Relaxed structures: MgV2O4

In MgV2O4, one Mg atom in 4 was replaced by Ca, In or Bi. All runs used one cell of 28 atoms, in which the atoms and the lattice relaxed.

MgV2O4 (I41/amd), spin-polarized, not the ground state, relaxed in r2SCAN+D3(BJ):
{"group": "I4_1/amd", "origin": 2, "cell": {"a": 5.913, "c": 8.361}, "sites": [["Mg", "4b", 0, 0.25, 0.375], ["O", "16h", 0, 0.019, 0.7595], ["V", "8c", 0, 0, 0]]}

Ca substituting for Mg in MgV2O4 (I41/amd), 1 in 4, spin-polarized, not the ground state, relaxed in r2SCAN:
{"group": "P-4m2", "cell": {"a": 6.014, "c": 8.424}, "sites": [["Ca", "1d", 0, 0, 0.5], ["Mg", "1b", 0.5, 0.5, 0], ["Mg", "2g", 0, 0.5, 0.7493], ["O", "4j", 0, 0.2262, 0.8782], ["O", "4j", 0, 0.2889, 0.3484], ["O", "4k", 0.2287, 0.5, 0.1261], ["O", "4k", 0.2669, 0.5, 0.6137], ["V", "4j", 0, 0.2524, 0.1141], ["V", "4k", 0.2565, 0.5, 0.3676]]}

Ca substituting for Mg in MgV2O4 (I41/amd), 1 in 4, spin-polarized, not the ground state, relaxed in PBEsol:
{"group": "P-4m2", "cell": {"a": 5.929, "c": 8.508}, "sites": [["Ca", "1d", 0, 0, 0.5], ["Mg", "1b", 0.5, 0.5, 0], ["Mg", "2g", 0, 0.5, 0.749], ["O", "4j", 0, 0.2291, 0.8809], ["O", "4j", 0, 0.2881, 0.3467], ["O", "4k", 0.232, 0.5, 0.1303], ["O", "4k", 0.2619, 0.5, 0.6097], ["V", "4j", 0, 0.253, 0.1151], ["V", "4k", 0.26, 0.5, 0.3676]]}

Ca substituting for Mg in MgV2O4 (I41/amd), 1 in 4, spin-polarized, not the ground state, relaxed in r2SCAN+D3(BJ):
{"group": "P-4m2", "cell": {"a": 5.999, "c": 8.38}, "sites": [["Ca", "1d", 0, 0, 0.5], ["Mg", "1b", 0.5, 0.5, 0], ["Mg", "2g", 0, 0.5, 0.7491], ["O", "4j", 0, 0.2262, 0.8773], ["O", "4j", 0, 0.2891, 0.3488], ["O", "4k", 0.2286, 0.5, 0.1256], ["O", "4k", 0.2667, 0.5, 0.6139], ["V", "4j", 0, 0.2522, 0.1137], ["V", "4k", 0.2567, 0.5, 0.3675]]}

In substituting for Mg in MgV2O4 (I41/amd), 1 in 4, spin-polarized, not the ground state, relaxed in r2SCAN:
{"group": "P-4m2", "cell": {"a": 6.025, "c": 8.371}, "sites": [["In", "1d", 0, 0, 0.5], ["Mg", "1b", 0.5, 0.5, 0], ["Mg", "2g", 0, 0.5, 0.7496], ["O", "4j", 0, 0.2254, 0.8776], ["O", "4j", 0, 0.2792, 0.3579], ["O", "4k", 0.2263, 0.5, 0.1265], ["O", "4k", 0.2675, 0.5, 0.6149], ["V", "4j", 0, 0.2516, 0.1136], ["V", "4k", 0.2597, 0.5, 0.3691]]}

In substituting for Mg in MgV2O4 (I41/amd), 1 in 4, spin-polarized, not the ground state, relaxed in PBEsol:
{"group": "P-4m2", "cell": {"a": 5.92, "c": 8.526}, "sites": [["In", "1d", 0, 0, 0.5], ["Mg", "1b", 0.5, 0.5, 0], ["Mg", "2g", 0, 0.5, 0.75], ["O", "4j", 0, 0.229, 0.8825], ["O", "4j", 0, 0.2808, 0.3544], ["O", "4k", 0.234, 0.5, 0.1332], ["O", "4k", 0.2618, 0.5, 0.6092], ["V", "4j", 0, 0.2544, 0.1165], ["V", "4k", 0.2635, 0.5, 0.3692]]}

In substituting for Mg in MgV2O4 (I41/amd), 1 in 4, spin-polarized, not the ground state, relaxed in r2SCAN+D3(BJ):
{"group": "P-4m2", "cell": {"a": 6.007, "c": 8.333}, "sites": [["In", "1d", 0, 0, 0.5], ["Mg", "1b", 0.5, 0.5, 0], ["Mg", "2g", 0, 0.5, 0.7495], ["O", "4j", 0, 0.2254, 0.8768], ["O", "4j", 0, 0.2794, 0.358], ["O", "4k", 0.2263, 0.5, 0.1259], ["O", "4k", 0.2671, 0.5, 0.615], ["V", "4j", 0, 0.2515, 0.1134], ["V", "4k", 0.2598, 0.5, 0.369]]}

Bi substituting for Mg in MgV2O4 (I41/amd), 1 in 4, spin-polarized, not the ground state, relaxed in r2SCAN:
{"group": "P-4m2", "cell": {"a": 6.027, "c": 8.531}, "sites": [["Bi", "1d", 0, 0, 0.5], ["Mg", "1b", 0.5, 0.5, 0], ["Mg", "2g", 0, 0.5, 0.7498], ["O", "4j", 0, 0.226, 0.8778], ["O", "4j", 0, 0.2903, 0.3446], ["O", "4k", 0.2284, 0.5, 0.1238], ["O", "4k", 0.2621, 0.5, 0.6111], ["V", "4j", 0, 0.253, 0.1094], ["V", "4k", 0.2659, 0.5, 0.3641]]}

Bi substituting for Mg in MgV2O4 (I41/amd), 1 in 4, spin-polarized, not the ground state, relaxed in PBEsol:
{"group": "P-4m2", "cell": {"a": 5.955, "c": 8.605}, "sites": [["Bi", "1d", 0, 0, 0.5], ["Mg", "1b", 0.5, 0.5, 0], ["Mg", "2g", 0, 0.5, 0.7497], ["O", "4j", 0, 0.2278, 0.8801], ["O", "4j", 0, 0.2907, 0.3428], ["O", "4k", 0.2325, 0.5, 0.1293], ["O", "4k", 0.2599, 0.5, 0.6075], ["V", "4j", 0, 0.2553, 0.1106], ["V", "4k", 0.2663, 0.5, 0.3657]]}

Bi substituting for Mg in MgV2O4 (I41/amd), 1 in 4, spin-polarized, not the ground state, relaxed in r2SCAN+D3(BJ):
{"group": "P-4m2", "cell": {"a": 6.007, "c": 8.499}, "sites": [["Bi", "1d", 0, 0, 0.5], ["Mg", "1b", 0.5, 0.5, 0], ["Mg", "2g", 0, 0.5, 0.7497], ["O", "4j", 0, 0.2262, 0.8772], ["O", "4j", 0, 0.2903, 0.3445], ["O", "4k", 0.2286, 0.5, 0.1235], ["O", "4k", 0.2615, 0.5, 0.6109], ["V", "4j", 0, 0.253, 0.1091], ["V", "4k", 0.266, 0.5, 0.364]]}
